Relaxed structures: In5AlN6

In In5AlN6, every Al atom was replaced by B, Sc or Y. Each began in the structure of In5AlN6, and the atoms and the lattice relaxed within its symmetry.

In5AlN6 (P31m), relaxed in SCAN (VASP):
{"group": "P31m", "cell": {"a": 6.004, "c": 5.583}, "sites": [["Al", "1a", 0, 0, 0.5012], ["In", "2b", "1/3", "2/3", 0.4942], ["In", "3c", 0, 0.3246, 0.9983], ["N", "1a", 0, 0, 0.839], ["N", "2b", "1/3", "2/3", 0.8819], ["N", "3c", 0, 0.3009, 0.3875]]}

In5BN6 (P31m), relaxed in SCAN (VASP):
{"group": "P31m", "cell": {"a": 5.849, "c": 5.432}, "sites": [["B", "1a", 0, 0, 0.5008], ["In", "2b", "1/3", "2/3", 0.4961], ["In", "3c", 0, 0.3102, 0.998], ["N", "1a", 0, 0, 0.7914], ["N", "2b", "1/3", "2/3", 0.8913], ["N", "3c", 0, 0.2652, 0.3963]]}

In5ScN6 (P31m), relaxed in SCAN (VASP):
{"group": "P31m", "cell": {"a": 6.134, "c": 5.671}, "sites": [["In", "2b", "1/3", "2/3", 0.4946], ["In", "3c", 0, 0.3321, 0.9979], ["N", "1a", 0, 0, 0.869], ["N", "2b", "1/3", "2/3", 0.8781], ["N", "3c", 0, 0.3264, 0.3813], ["Sc", "1a", 0, 0, 0.4979]]}

In5YN6 (P31m), relaxed in PBEsol (VASP):
{"group": "P31m", "cell": {"a": 6.206, "c": 5.704}, "sites": [["In", "2b", "1/3", "2/3", 0.4948], ["In", "3c", 0, 0.3377, 0.9978], ["N", "1a", 0, 0, 0.8906], ["N", "2b", "1/3", "2/3", 0.8759], ["N", "3c", 0, 0.3434, 0.3771], ["Y", "1a", 0, 0, 0.4933]]}

In5YN6 (P31m), relaxed in SCAN (VASP):
{"group": "P31m", "cell": {"a": 6.213, "c": 5.729}, "sites": [["In", "2b", "1/3", "2/3", 0.4964], ["In", "3c", 0, 0.3357, 0.9981], ["N", "1a", 0, 0, 0.8896], ["N", "2b", "1/3", "2/3", 0.8763], ["N", "3c", 0, 0.3447, 0.3762], ["Y", "1a", 0, 0, 0.492]]}

In5ScN6 (P31m), held on the lattice of In5AlN6, relaxed in SCAN (VASP):
{"group": "P31m", "cell": {"a": 6.004, "c": 5.584}, "sites": [["In", "2b", "1/3", "2/3", 0.4949], ["In", "3c", 0, 0.3303, 0.9994], ["N", "1a", 0, 0, 0.8669], ["N", "2b", "1/3", "2/3", 0.8779], ["N", "3c", 0, 0.3265, 0.3806], ["Sc", "1a", 0, 0, 0.4973]]}
